Relaxed structures: Ba4CuAuAs2

In Ba4CuAuAs2, every As atom was replaced by Sb or Bi. Each began in the structure of Ba4CuAuAs2, and the atoms and the lattice relaxed within its symmetry.

Ba4CuAuAs2 (P4/mmm), relaxed in HSE06 (VASP):
{"group": "P4/mmm", "cell": {"a": 5.63, "c": 7.973}, "sites": [["As", "1b", 0, 0, 0.5], ["As", "1c", 0.5, 0.5, 0], ["Au", "1d", 0.5, 0.5, 0.5], ["Ba", "4i", 0, 0.5, 0.2496], ["Cu", "1a", 0, 0, 0]]}

Ba4CuAuAs2 (P4/mmm), relaxed in PBEsol (GPAW):
{"group": "P4/mmm", "cell": {"a": 5.552, "c": 7.837}, "sites": [["As", "1b", 0, 0, 0.5], ["As", "1c", 0.5, 0.5, 0], ["Au", "1d", 0.5, 0.5, 0.5], ["Ba", "4i", 0, 0.5, 0.2491], ["Cu", "1a", 0, 0, 0]]}

Ba4CuAuAs2 (P4/mmm), relaxed in r2SCAN (VASP):
{"group": "P4/mmm", "cell": {"a": 5.623, "c": 7.942}, "sites": [["As", "1b", 0, 0, 0.5], ["As", "1c", 0.5, 0.5, 0], ["Au", "1d", 0.5, 0.5, 0.5], ["Ba", "4i", 0, 0.5, 0.2493], ["Cu", "1a", 0, 0, 0]]}

Ba4CuAuAs2 (P4/mmm), relaxed in LDA+U (VASP):
{"group": "P4/mmm", "cell": {"a": 5.459, "c": 7.707}, "sites": [["As", "1b", 0, 0, 0.5], ["As", "1c", 0.5, 0.5, 0], ["Au", "1d", 0.5, 0.5, 0.5], ["Ba", "4i", 0, 0.5, 0.2491], ["Cu", "1a", 0, 0, 0]]}

Ba4CuAuAs2 (P4/mmm), relaxed in BEEF-vdW (VASP):
{"group": "P4/mmm", "cell": {"a": 5.687, "c": 8.033}, "sites": [["As", "1b", 0, 0, 0.5], ["As", "1c", 0.5, 0.5, 0], ["Au", "1d", 0.5, 0.5, 0.5], ["Ba", "4i", 0, 0.5, 0.249], ["Cu", "1a", 0, 0, 0]]}

Ba4CuAuAs2 (P4/mmm), relaxed in rSCAN (VASP):
{"group": "P4/mmm", "cell": {"a": 5.623, "c": 7.946}, "sites": [["As", "1b", 0, 0, 0.5], ["As", "1c", 0.5, 0.5, 0], ["Au", "1d", 0.5, 0.5, 0.5], ["Ba", "4i", 0, 0.5, 0.2493], ["Cu", "1a", 0, 0, 0]]}

Ba4CuAuSb2 (P4/mmm), relaxed in PBEsol (GPAW):
{"group": "P4/mmm", "cell": {"a": 5.747, "c": 8.111}, "sites": [["Au", "1d", 0.5, 0.5, 0.5], ["Ba", "4i", 0, 0.5, 0.2502], ["Cu", "1a", 0, 0, 0], ["Sb", "1b", 0, 0, 0.5], ["Sb", "1c", 0.5, 0.5, 0]]}

Ba4CuAuSb2 (P4/mmm), relaxed in r2SCAN (VASP):
{"group": "P4/mmm", "cell": {"a": 5.838, "c": 8.244}, "sites": [["Au", "1d", 0.5, 0.5, 0.5], ["Ba", "4i", 0, 0.5, 0.2504], ["Cu", "1a", 0, 0, 0], ["Sb", "1b", 0, 0, 0.5], ["Sb", "1c", 0.5, 0.5, 0]]}

Ba4CuAuSb2 (P4/mmm), relaxed in BEEF-vdW (VASP):
{"group": "P4/mmm", "cell": {"a": 5.894, "c": 8.322}, "sites": [["Au", "1d", 0.5, 0.5, 0.5], ["Ba", "4i", 0, 0.5, 0.25], ["Cu", "1a", 0, 0, 0], ["Sb", "1b", 0, 0, 0.5], ["Sb", "1c", 0.5, 0.5, 0]]}

Ba4CuAuSb2 (P4/mmm), relaxed in rSCAN (VASP):
{"group": "P4/mmm", "cell": {"a": 5.841, "c": 8.245}, "sites": [["Au", "1d", 0.5, 0.5, 0.5], ["Ba", "4i", 0, 0.5, 0.2504], ["Cu", "1a", 0, 0, 0], ["Sb", "1b", 0, 0, 0.5], ["Sb", "1c", 0.5, 0.5, 0]]}

Ba4CuAuBi2 (P4/mmm), relaxed in PBEsol (GPAW):
{"group": "P4/mmm", "cell": {"a": 5.816, "c": 8.204}, "sites": [["Au", "1d", 0.5, 0.5, 0.5], ["Ba", "4i", 0, 0.5, 0.2505], ["Bi", "1b", 0, 0, 0.5], ["Bi", "1c", 0.5, 0.5, 0], ["Cu", "1a", 0, 0, 0]]}

Ba4CuAuBi2 (P4/mmm), relaxed in r2SCAN (VASP):
{"group": "P4/mmm", "cell": {"a": 5.901, "c": 8.328}, "sites": [["Au", "1d", 0.5, 0.5, 0.5], ["Ba", "4i", 0, 0.5, 0.2506], ["Bi", "1b", 0, 0, 0.5], ["Bi", "1c", 0.5, 0.5, 0], ["Cu", "1a", 0, 0, 0]]}

Ba4CuAuBi2 (P4/mmm), relaxed in LDA+U (VASP):
{"group": "P4/mmm", "cell": {"a": 5.723, "c": 8.073}, "sites": [["Au", "1d", 0.5, 0.5, 0.5], ["Ba", "4i", 0, 0.5, 0.2508], ["Bi", "1b", 0, 0, 0.5], ["Bi", "1c", 0.5, 0.5, 0], ["Cu", "1a", 0, 0, 0]]}

Ba4CuAuBi2 (P4/mmm), relaxed in BEEF-vdW (VASP):
{"group": "P4/mmm", "cell": {"a": 5.974, "c": 8.431}, "sites": [["Au", "1d", 0.5, 0.5, 0.5], ["Ba", "4i", 0, 0.5, 0.2502], ["Bi", "1b", 0, 0, 0.5], ["Bi", "1c", 0.5, 0.5, 0], ["Cu", "1a", 0, 0, 0]]}

Ba4CuAuBi2 (P4/mmm), relaxed in rSCAN (VASP):
{"group": "P4/mmm", "cell": {"a": 5.905, "c": 8.337}, "sites": [["Au", "1d", 0.5, 0.5, 0.5], ["Ba", "4i", 0, 0.5, 0.2506], ["Bi", "1b", 0, 0, 0.5], ["Bi", "1c", 0.5, 0.5, 0], ["Cu", "1a", 0, 0, 0]]}

Ba4CuAuSb2 (P4/mmm), held on the lattice of Ba4CuAuAs2, relaxed in HSE06 (VASP):
{"group": "P4/mmm", "cell": {"a": 5.631, "c": 7.974}, "sites": [["Au", "1d", 0.5, 0.5, 0.5], ["Ba", "4i", 0, 0.5, 0.2498], ["Cu", "1a", 0, 0, 0], ["Sb", "1b", 0, 0, 0.5], ["Sb", "1c", 0.5, 0.5, 0]]}

Ba4CuAuSb2 (P4/mmm), held on the lattice of Ba4CuAuAs2, relaxed in PBEsol (GPAW):
{"group": "P4/mmm", "cell": {"a": 5.552, "c": 7.837}, "sites": [["Au", "1d", 0.5, 0.5, 0.5], ["Ba", "4i", 0, 0.5, 0.2492], ["Cu", "1a", 0, 0, 0], ["Sb", "1b", 0, 0, 0.5], ["Sb", "1c", 0.5, 0.5, 0]]}

Ba4CuAuSb2 (P4/mmm), held on the lattice of Ba4CuAuAs2, relaxed in r2SCAN (VASP):
{"group": "P4/mmm", "cell": {"a": 5.623, "c": 7.942}, "sites": [["Au", "1d", 0.5, 0.5, 0.5], ["Ba", "4i", 0, 0.5, 0.2495], ["Cu", "1a", 0, 0, 0], ["Sb", "1b", 0, 0, 0.5], ["Sb", "1c", 0.5, 0.5, 0]]}

Ba4CuAuSb2 (P4/mmm), held on the lattice of Ba4CuAuAs2, relaxed in BEEF-vdW (VASP):
{"group": "P4/mmm", "cell": {"a": 5.687, "c": 8.033}, "sites": [["Au", "1d", 0.5, 0.5, 0.5], ["Ba", "4i", 0, 0.5, 0.2492], ["Cu", "1a", 0, 0, 0], ["Sb", "1b", 0, 0, 0.5], ["Sb", "1c", 0.5, 0.5, 0]]}

Ba4CuAuSb2 (P4/mmm), held on the lattice of Ba4CuAuAs2, relaxed in rSCAN (VASP):
{"group": "P4/mmm", "cell": {"a": 5.623, "c": 7.945}, "sites": [["Au", "1d", 0.5, 0.5, 0.5], ["Ba", "4i", 0, 0.5, 0.2495], ["Cu", "1a", 0, 0, 0], ["Sb", "1b", 0, 0, 0.5], ["Sb", "1c", 0.5, 0.5, 0]]}
